Relaxed structures: RuNiGe4

One point defect at a time was put into RuNiGe4: Ni vacancy; Ge-on-Ni antisite; Ru vacancy. The perfect cell has 24 atoms. Its lattice was held, and the atoms relaxed.

A neutral Ni vacancy in RuNiGe4 (R-3m), 24-atom cell, relaxed in PBEsol (VASP):
23
Lattice="4.0567 0 7.0264 8.1134 0 0 -4.0567 6.7081 -2.3421" pbc="T T T"
Ge 2.247 5.764 -1.182
Ge -2.029 5.889 -1.177
Ge 0.098 2.541 -0.198
Ru 4.19 0.003 0.227
Ge 4.171 2.544 0.184
Ge 2.025 4.113 1.17
Ge 5.861 4.157 1.159
Ru 2.024 6.704 1.17
Ru 5.814 6.698 1.165
Ni 7.929 3.348 2.028
Ge 8.006 0.937 2.143
Ge -0.121 5.759 2.15
Ge 3.935 0.94 2.528
Ge 3.949 5.761 2.536
Ni 3.87 3.35 2.657
Ge 1.804 2.537 3.524
Ge 6.08 2.587 3.512
Ru 0.132 6.704 4.447
Ge 8.228 4.159 4.496
Ge 4.152 4.163 4.88
Ge 10.14 0.812 5.849
Ge 6.305 0.942 5.86
Ni 6.442 3.353 5.853

A neutral Ge-on-Ni antisite in RuNiGe4 (R-3m), 24-atom cell, relaxed in PBEsol (VASP):
{"group": "R-3m", "cell": {"a": 8.113, "c": 20.124}, "sites": [["Ge", "3a", 0, 0, 0], ["Ge", "6c", 0, 0, 0.1292], ["Ge", "6c", 0, 0, 0.3748], ["Ge", "18h", 0.0021, 0.5011, 0.1228], ["Ge", "18h", 0.0216, 0.5108, 0.3759], ["Ni", "9e", 0, 0.5, 0], ["Ru", "3b", 0, 0, 0.5], ["Ru", "9d", 0, 0.5, 0.5]]}

A neutral Ru vacancy in RuNiGe4 (R-3m), 24-atom cell, relaxed in PBEsol (VASP):
{"group": "R-3m", "cell": {"a": 8.113, "c": 20.124}, "sites": [["Ge", "6c", 0, 0, 0.1189], ["Ge", "6c", 0, 0, 0.3787], ["Ge", "18h", 0.0018, 0.5009, 0.873], ["Ge", "18h", 0.0053, 0.5026, 0.6224], ["Ni", "3b", 0, 0, 0.5], ["Ni", "9d", 0, 0.5, 0.5], ["Ru", "9e", 0, 0.5, 0]]}
